Relaxed structures: Hf2TiN3

Films of Hf2TiN3 with (001) faces were cut to different thicknesses. Each has the bulk's composition, and bare surfaces. Indices refer to the conventional cell of the ordered crystal (Immm). On the cubic axes of the simpler crystal in which Ti and Hf aren't told apart, (001) is of the type {110}. The in-plane lattice was held at the bulk's, and all atoms relaxed.

The (001) surface of Hf2TiN3 (Immm), 4.7 Å film, relaxed in PBEsol (Quantum ESPRESSO):
6
Lattice="4.4174 0 0 0 3.1276 0 0 0 16.0811" pbc="T T F"
Hf 0 0 6.563
N 2.209 0 6.588
N 0 1.564 8.041
Ti 2.209 1.564 8.041
Hf 0 0 9.518
N 2.209 0 9.493

The (001) surface of Hf2TiN3 (Immm), 9.4 Å film, relaxed in PBEsol (Quantum ESPRESSO):
12
Lattice="4.4174 0 0 0 3.1276 0 0 0 20.7576" pbc="T T F"
Hf 0 0 6.56
N 2.209 0 6.598
Ti 2.209 1.564 7.93
N 0 1.564 8.007
Hf 0 0 9.565
N 2.209 0 9.572
N 0 1.564 11.185
Hf 2.209 1.564 11.192
Ti 0 0 12.827
N 2.209 0 12.751
N 0 1.564 14.159
Hf 2.209 1.564 14.198

The (001) surface of Hf2TiN3 (Immm), 14.0 Å film, relaxed in PBEsol (Quantum ESPRESSO):
18
Lattice="4.4174 0 0 0 3.1276 0 0 0 25.4342" pbc="T T F"
Hf 0 0 6.554
N 2.209 0 6.6
Ti 2.209 1.564 7.919
N 0 1.564 7.994
Hf 0 0 9.559
N 2.209 0 9.572
N 0 1.564 11.181
Hf 2.209 1.564 11.185
Ti 0 0 12.717
N 2.209 0 12.717
Hf 2.209 1.564 14.249
N 0 1.564 14.253
Hf 0 0 15.875
N 2.209 0 15.862
N 0 1.564 17.44
Ti 2.209 1.564 17.515
N 2.209 0 18.834
Hf 0 0 18.88

The (001) surface of Hf2TiN3 (Immm), 18.7 Å film, relaxed in PBEsol (Quantum ESPRESSO):
24
Lattice="4.4174 0 0 0 3.1276 0 0 0 30.1107" pbc="T T F"
Hf 0 0 6.553
N 2.209 0 6.605
Ti 2.209 1.564 7.921
N 0 1.564 7.995
Hf 0 0 9.561
N 2.209 0 9.574
N 0 1.564 11.178
Hf 2.209 1.564 11.181
Ti 0 0 12.717
N 2.209 0 12.711
N 0 1.564 14.246
Hf 2.209 1.564 14.25
Hf 0 0 15.861
N 2.209 0 15.864
N 0 1.564 17.4
Ti 2.209 1.564 17.394
Hf 0 0 18.93
N 2.209 0 18.932
N 0 1.564 20.537
Hf 2.209 1.564 20.55
N 2.209 0 22.115
Ti 0 0 22.189
N 0 1.564 23.506
Hf 2.209 1.564 23.557
